LuNiSi (Pnma)

The starting structure is that of ZrCuGe (Pnma), with Cu replaced by Ni, Ge replaced by Si, and Zr replaced by Lu.

VASP relaxed the atoms and the lattice in PBE, with PBE PAW potentials (Si, Ni_pv, Lu_3), a 520 eV cutoff, Gaussian smearing of 0.1 eV and 4×7×4 k-points along the computed cell's own vectors. The spins are collinear and spin–orbit coupling is left out, so no moment has an orbital part. An atom's moment is the part within a sphere round it, so the atoms' moments needn't add up to the cell's.

Computing times, on virtual CPUs of a shared Intel Xeon server
Method | k-points | Work | Runs | Total CPU time
PBE (VASP) | 4×7×4 | 1 cell of 12 atoms, relaxed | 5 | 3.7 h
A total includes any relaxation, mostly from another method's geometry, and further runs for band edges, spin states, other properties or references, whose cells and meshes can differ.

The PBE formation energy is against the pure elements, each relaxed by the same method, and has no fitted corrections. In a test on known compounds, such values lay typically 0.05 eV per atom from measured enthalpies, and over 0.18 in one case of ten. It doesn't show whether the crystal is stable against other compounds.

The crystal is orthorhombic, Pnma (No. 62), with a = 6.678 Å, b = 4.100 Å, c = 7.075 Å. These and the sites are of the conventional cell, and the computed one has 12 atoms.

Element | Site | Position | Spin moment in PBE (μB)
Si | 4c | 0.3057, 1/4, 0.0890 | 0.00
Ni | 4c | 0.1879, 1/4, 0.4187 | 0.00
Lu | 4c | 0.0080, 3/4, 0.2022 | 0.00

Net spin moment of the 12-atom cell: PBE gives 0.00 μB
Formation energy: PBE gives −0.856 eV/atom
Volume: PBE gives 16.14 Å³ per atom

In PBE the state given has no atom with a moment of 0.1 μB or more, and no gap or one of under 0.1 eV. Its spins started with sizes of 1.5 μB on Ni. The crystal was first relaxed from a start with parallel spins, and two other patterns of signs were then tried at that geometry. Both ended with much the same moments as the first. An order that wasn't tried may lie lower. The relaxation kept the symmetry of the atoms and their starting spins. Any distortions of under 0.02 Å were then averaged out.